Computed properties of SrBaC4 (C2/m)

SrBaC4 was modelled from SrCaC4 (C2/m; itself made from CaC2 by substitution) by replacing Ca by Ba.

PBE: plane-wave DFT (VASP), gave the structure
HSE06@PBE: hybrid DFT (GPAW), at the PBE geometry
PET-OMat-S: machine-learned potential, relaxed for itself
r2SCAN: meta-GGA DFT (Quantum ESPRESSO), at the PBE geometry

Computing times, on virtual CPUs of a shared server
Method | k-points | One run
PBE (VASP) | 7×7×4 | not given
r2SCAN (Quantum ESPRESSO) | 7×7×4 | 6.5 min on 4 CPUs
HSE06@PBE (GPAW) | 4×4×2 | not given
PET-OMat-S | n/a | under 1 s on 1 CPU
One run is the wall time to compute the 6-atom cell from scratch, at fixed geometry with those k-points, plus any analysis of its bands, orbitals and charges, which differs between methods.

The formation energy's elemental references include diamond-cubic C.

Band gap (eV): PBE gives 2.05, HSE06@PBE gives 3.25, r2SCAN gives 2.42
Formation energy (eV/atom): PBE gives −0.039, PET-OMat-S gives −0.020
Volume per atom (Å³): PBE gives 21.42, PET-OMat-S gives 21.40
Mean static permittivity: PBE gives 10.7
Bulk modulus (GPa): PET-OMat-S gives 41
Harmonic-mean electron mass (m_e): PBE gives 0.558, r2SCAN gives 0.538
Harmonic-mean hole mass (m_e): PBE gives 1.10, r2SCAN gives 1.10
Mean electronic permittivity: PBE gives 3.58

In PBE the gap is indirect; the valence edge is mainly C p; the conduction edge is mainly C p, Sr d and Ba d. Local-orbital PBEsol in the program SIESTA disagrees on the formation energy, giving 0.149 eV/atom.

At 0 K, PBE finds almost no stiffness against one strain.

The crystal is monoclinic, C2/m (No. 12), with a = 8.769 Å, b = 4.259 Å, c = 7.659 Å, β = 116.0°. Its sites are C 4i (0.685, 0, 0.255), 4i (0.190, 0, 0.785); Ba 2d (0, 1/2, 1/2); Sr 2a (0, 0, 0).